Crystal record: Nb3VO8 (Immm)

This crystal was built from SnO2 (P42/mnm) by replacing 25% of the Sn by V in an ordered pattern, then replacing Sn by Nb.

Method
Structure relaxed by r2SCAN in the program VASP. Relaxed separately: PBEsol (VASP) and the machine-learned potential SevenNet-0.

Computing times, on virtual CPUs of a shared Intel Xeon server
Method | k-points | One run
r2SCAN (VASP) | 7×7×7 | 5.9 min on 12 CPUs
PBEsol (VASP) | 7×7×7 | 4.5 min on 6 CPUs
LAK (VASP) | 7×7×7 | 7.1 min on 8 CPUs
HSEsol (VASP) | 4×4×4 | 39 min on 16 CPUs
SevenNet-0 | n/a | under 1 s on 1 CPU
One run is the wall time to compute the 12-atom cell from scratch, at fixed geometry with those k-points, plus any analysis of its bands, orbitals and charges, which differs between methods.

A machine-learned potential finds that this structure, once disturbed, distorts and gains at least 12 meV per atom. r2SCAN tends to overstate a metal's moments. The density of states is a broadened average over interpolated bands, and can be 20% or more from the value at the Fermi level itself. The spins were started parallel, and another order may lie lower.

Structure
The crystal is orthorhombic (Immm). Its primitive cell in extended XYZ format, in Å:
12
Lattice="4.7714 -0.0144 3.0327 -0.0144 4.7714 3.0327 -4.7714 0.0144 3.0327" pbc="T T T"
O 0.978 3.779 7.582
O 0.932 3.825 4.549
O -0.992 0.992 4.549
O -0.947 0.947 1.516
O 1.422 1.422 6.01
O 1.422 1.422 3.088
O 3.335 3.335 6.01
O -1.437 3.349 6.121
V -2.393 2.393 4.549
Nb 2.379 2.379 4.549
Nb 0 0 5.986
Nb 0 0 3.112

Properties
Property | Method and value
Formation energy (eV/atom) | r2SCAN gives −2.856
Spin moment per atom (μB) | r2SCAN gives 0.33, PBEsol gives 0.24
Volume per atom (Å³) | r2SCAN gives 11.51, SevenNet-0 gives 12.18
Bulk modulus (GPa) | SevenNet-0 gives 168
Density of states within 0.4 eV of E_F (states/eV per atom) | r2SCAN gives 0.28, PBEsol gives 0.48

It has no band gap in r2SCAN, and the states at the Fermi level are mainly Nb d and V d.

Stability
At 0 K, SevenNet-0 finds it unstable, with imaginary vibration at the zone centre (down to 43i cm⁻¹).